Crystal record: NbWPd2Si2 (P21/m)

The starting structure is that of NbPdSi (Pnma), with 1/2 of the Nb replaced by W in one ordered arrangement.

How was it computed?
Our DFT code relaxed the cell in r2SCAN, with our DFT code's soft PAW datasets, plane waves to 500 eV, Gaussian smearing of 0.1 eV. That geometry also served for the hybrid HSE06 (our DFT code). A copy was also relaxed with PBEsol (our DFT code).

Computing times, on virtual CPUs of a shared AMD EPYC server
Method | k-points | One run
r2SCAN (our DFT code) | 5×9×5 | 88 s on 1 CPU
r2SCAN (VASP) | 5×9×5 | not given
PBEsol (our DFT code) | 5×9×5 | 62 s on 1 CPU
TM (VASP) | 5×9×5 | not given
r2SCAN+SOC (our DFT code) | 5×9×5 | 68 s on 4 CPUs
HSE06 (our DFT code) | 5×9×5 | 58 s on 8 CPUs
PBEsol+DMFT (w2dynamics) | 10×6×6 | not given
One run is the wall time to compute the 12-atom cell from scratch, at fixed geometry with those k-points, plus any analysis of its bands, orbitals and charges, which differs between methods. DMFT's k-points and times are for primitive cells, which can have fewer atoms, and one run covers its bands and all the iterations of its loop.

HSE06 tends to make a metal's bands too wide and its moments too large, so a GGA is often nearer to measurement. The density of states is a broadened average over interpolated bands, and can be 20% or more from the value at the Fermi level itself.

Where are the atoms?
data_NbWPd2Si2
_symmetry_space_group_name_H-M 'P21/m'
_symmetry_Int_Tables_number 11
_cell_length_a 6.451
_cell_length_b 3.677
_cell_length_c 7.455
_cell_angle_alpha 90
_cell_angle_beta 90.88
_cell_angle_gamma 90
loop_
_atom_site_label
_atom_site_fract_x
_atom_site_fract_y
_atom_site_fract_z
Si1 0.2297 0.75 0.1336
Si2 0.2795 0.25 0.6365
Nb1 0.0257 0.25 0.341
Pd1 0.1489 0.25 0.9339
Pd2 0.6473 0.25 0.5654
W1 0.5254 0.25 0.1412

What does the calculation predict?
Formation energy (eV/atom): r2SCAN gives −0.461, PBEsol gives −0.528
Volume per atom (Å³): r2SCAN gives 14.73, PBEsol gives 14.53
Bulk modulus (GPa): PBEsol gives 216
Density of states within 0.4 eV of E_F (states/eV per atom): r2SCAN gives 0.44, HSE06 gives 0.33, PBEsol gives 0.49
Shear modulus (GPa): PBEsol gives 85
Debye temperature from elasticity (K): PBEsol gives 390

It has no band gap in r2SCAN, and the states at the Fermi level are mainly Nb d, W d and Pd d. It has none in HSE06 either. The machine-learned potential SevenNet-0 disagrees on the shear modulus, giving 38 GPa. Dynamical mean-field theory (PBEsol+DMFT in w2dynamics; U = 3 eV and J = 0.48 eV on Nb d; U = 5.1 eV and J = 0.7 eV on Pd d) describes the paramagnet at 600 K. Such results depend on U and J. The paramagnet is a Fermi liquid. It has a mass enhancement of 1.1 and no large unscreened d moment.

What is known of its stability?
At 0 K, PBEsol finds no imaginary vibration at the zone centre.